Relaxed structures: MgScGa

Films of MgScGa were cut with (001), (010) or (100) faces. Each has the bulk's composition, and bare surfaces. Indices refer to the conventional cell of the ordered crystal (Pnma). The in-plane lattice was held at the bulk's, and all atoms relaxed.

MgScGa (Pnma), relaxed in PBEsol (VASP):
{"group": "Pnma", "cell": {"a": 6.596, "b": 4.295, "c": 8.285}, "sites": [["Ga", "4c", 0.2329, 0.25, 0.1241], ["Mg", "4c", 0.1579, 0.25, 0.4439], ["Sc", "4c", 0.0336, 0.25, 0.8133]]}

The (001) surface of MgScGa (Pnma), 12.5 Å film, relaxed in r2SCAN (VASP):
18
Lattice="6.8258 0 0 0 4.2601 0 0 0 24.5916" pbc="T T F"
Mg 5.785 3.195 6.495
Ga 1.745 3.195 7.137
Sc 3.589 1.065 7.73
Sc 0.216 1.065 8.575
Ga 5.151 3.195 9.178
Mg 2.392 3.195 9.775
Mg 4.509 1.065 10.739
Ga 1.676 1.065 11.217
Sc 6.666 3.195 11.734
Sc 3.253 3.195 12.857
Ga 5.088 1.065 13.374
Mg 1.096 1.065 13.853
Mg 5.805 3.195 14.817
Ga 1.738 3.195 15.414
Sc 3.629 1.065 16.017
Sc 0.176 1.065 16.862
Ga 5.158 3.195 17.454
Mg 2.372 3.195 18.096

The (001) surface of MgScGa (Pnma), 12.5 Å film, relaxed in PBEsol (VASP):
18
Lattice="6.5974 0 0 0 4.2943 0 0 0 24.5916" pbc="T T F"
Mg 5.508 3.221 6.462
Ga 1.767 3.221 7.084
Sc 3.494 1.074 7.761
Sc 0.224 1.074 8.516
Ga 5.03 3.221 9.182
Mg 2.256 3.221 9.76
Mg 4.411 1.074 10.732
Ga 1.556 1.074 11.196
Sc 6.423 3.221 11.795
Sc 3.125 3.221 12.797
Ga 4.855 1.074 13.396
Mg 1.112 1.074 13.859
Mg 5.554 3.221 14.832
Ga 1.731 3.221 15.41
Sc 3.522 1.074 16.076
Sc 0.195 1.074 16.831
Ga 5.066 3.221 17.508
Mg 2.209 3.221 18.13

The (010) surface of MgScGa (Pnma), 8.7 Å film, relaxed in r2SCAN (VASP):
24
Lattice="8.2565 0 0 0 6.8258 0 0 0 19.4931" pbc="T T F"
Mg 7.388 2.128 6.185
Mg 4.997 5.541 6.185
Ga 4.581 1.561 6.456
Ga 7.804 4.973 6.456
Sc 2.286 3.277 6.697
Sc 1.842 6.69 6.697
Sc 6.639 0.025 8.454
Ga 0.768 1.692 8.504
Sc 5.745 3.438 8.454
Ga 3.36 5.105 8.504
Mg 3.478 1.204 8.848
Mg 0.65 4.617 8.848
Mg 7.606 2.209 10.645
Mg 4.778 5.622 10.645
Ga 4.896 1.721 10.989
Sc 2.511 3.388 11.039
Ga 7.488 5.134 10.989
Sc 1.617 6.801 11.039
Sc 6.415 0.136 12.796
Sc 5.97 3.549 12.796
Ga 0.453 1.852 13.037
Ga 3.676 5.265 13.037
Mg 3.259 1.285 13.308
Mg 0.869 4.698 13.308

The (010) surface of MgScGa (Pnma), 8.7 Å film, relaxed in PBEsol (VASP):
24
Lattice="8.2846 0 0 0 6.5974 0 0 0 19.4931" pbc="T T F"
Mg 7.421 1.732 6.004
Mg 5.006 5.031 6.004
Ga 4.546 1.584 6.408
Ga 7.881 4.883 6.408
Sc 2.104 3.268 6.596
Sc 2.038 6.566 6.596
Sc 6.131 3.297 8.323
Sc 6.295 6.596 8.323
Ga 0.629 1.63 8.41
Ga 3.513 4.929 8.41
Mg 3.387 1.572 8.841
Mg 0.755 4.87 8.841
Mg 7.53 1.727 10.652
Mg 4.897 5.026 10.652
Ga 4.771 1.669 11.083
Ga 7.656 4.967 11.083
Sc 1.989 0.001 11.171
Sc 2.153 3.3 11.171
Sc 6.247 0.031 12.897
Sc 6.18 3.33 12.897
Ga 0.404 1.714 13.085
Ga 3.738 5.013 13.085
Mg 3.279 1.567 13.489
Mg 0.863 4.865 13.489

The (100) surface of MgScGa (Pnma), 13.0 Å film, relaxed in r2SCAN (VASP):
24
Lattice="4.2601 0 0 0 8.2565 0 0 0 25.5717" pbc="T T F"
Sc 1.065 5.632 6.438
Mg 1.065 0.477 6.962
Ga 3.195 7.125 7.493
Ga 1.065 3.098 7.616
Mg 3.195 4.57 8.42
Sc 3.195 1.463 9.114
Sc 1.065 6.749 9.588
Mg 1.065 3.652 10.396
Ga 1.065 1.012 10.963
Ga 3.195 5.184 11.159
Mg 3.195 7.796 11.775
Sc 3.195 2.647 12.571
Sc 1.065 5.609 13.001
Mg 1.065 0.461 13.797
Ga 1.065 3.072 14.413
Ga 3.195 7.245 14.609
Mg 3.195 4.605 15.175
Sc 3.195 1.507 15.983
Sc 1.065 6.793 16.457
Mg 1.065 3.687 17.152
Ga 3.195 5.159 17.955
Ga 1.065 1.132 18.079
Mg 3.195 7.779 18.609
Sc 3.195 2.625 19.134

The (100) surface of MgScGa (Pnma), 13.0 Å film, relaxed in PBEsol (VASP):
24
Lattice="4.2943 0 0 0 8.2846 0 0 0 25.5717" pbc="T T F"
Sc 1.074 5.65 6.633
Mg 1.074 0.446 7.129
Ga 1.074 3.088 7.746
Ga 3.221 7.135 7.683
Mg 3.221 4.569 8.534
Sc 3.221 1.483 9.173
Sc 1.074 6.764 9.7
Mg 1.074 3.682 10.508
Ga 1.074 1.031 10.967
Ga 3.221 5.21 11.263
Mg 3.221 7.839 11.775
Sc 3.221 2.632 12.546
Sc 1.074 5.653 13.025
Mg 1.074 0.446 13.797
Ga 1.074 3.075 14.308
Ga 3.221 7.253 14.605
Mg 3.221 4.603 15.064
Sc 3.221 1.521 15.871
Sc 1.074 6.802 16.399
Mg 1.074 3.715 17.038
Ga 3.221 5.197 17.826
Ga 1.074 1.15 17.889
Mg 3.221 7.839 18.442
Sc 3.221 2.635 18.939
